Computed properties of YRhAgZn (F-43m)

This crystal was derived from YRhPdZn (F-43m) by replacing Pd by Ag.

Method
Structure relaxed by r2SCAN in our DFT code. Relaxed separately: the hybrid HSE06 (our DFT code), PBEsol (our DFT code) and the machine-learned potential SevenNet-0.

Computing times, on virtual CPUs of a shared AMD EPYC server
Method | k-points | One run
r2SCAN (our DFT code) | 10×10×10 | 29 s on 1 CPU
r2SCAN (VASP) | 10×10×10 | not given
PBEsol (our DFT code) | 10×10×10 | 20 s on 1 CPU
OFR2 (VASP) | 10×10×10 | not given
r2SCAN+D3(BJ) (our DFT code) | 10×10×10 | 16 s on 1 CPU
HSE06 (our DFT code) | 8×8×8 | 40 s on 4 CPUs
SevenNet-0 | n/a | under 1 s on 1 CPU
One run is the wall time to compute the 4-atom cell from scratch, at fixed geometry with those k-points, plus any analysis of its bands, orbitals and charges, which differs between methods.

A machine-learned potential finds that this structure, once disturbed, distorts and gains at least 45 meV per atom. The Fermi velocity is from interpolated bands, which at times puts it 10 to 20% too low. HSE06 tends to make a metal's bands too wide and its moments too large, so a GGA is often nearer to measurement. The density of states is a broadened average over interpolated bands, and can be 20% or more from the value at the Fermi level itself.

Structure
data_YRhAgZn
_symmetry_space_group_name_H-M 'F-43m'
_symmetry_Int_Tables_number 216
_cell_length_a 6.601
_cell_length_b 6.601
_cell_length_c 6.601
_cell_angle_alpha 90
_cell_angle_beta 90
_cell_angle_gamma 90
loop_
_atom_site_label
_atom_site_fract_x
_atom_site_fract_y
_atom_site_fract_z
Zn1 0 0 0.5
Y1 0 0 0
Rh1 0.25 0.25 0.25
Ag1 0.25 0.25 0.75

Properties
Property | r2SCAN | HSE06 | PBEsol | SevenNet-0
Formation energy (eV/atom) | −0.384 | −0.458 | −0.358 | −0.439
Volume per atom (Å³) | 17.98 | 18.22 | 17.51 | 18.52
Density of states at E_F (states/eV per atom) | 0.56 | 0.48 | 0.57 | n/a
Highest phonon at Γ (cm⁻¹) | n/a | 181 | 187 | 154
Mean Fermi velocity (10⁵ m/s) | 5.7 | 6.4 | 5.5 | n/a

It has no band gap in r2SCAN. It has none in HSE06 either.

Stability
At 0 K, PBEsol finds almost no stiffness against one strain.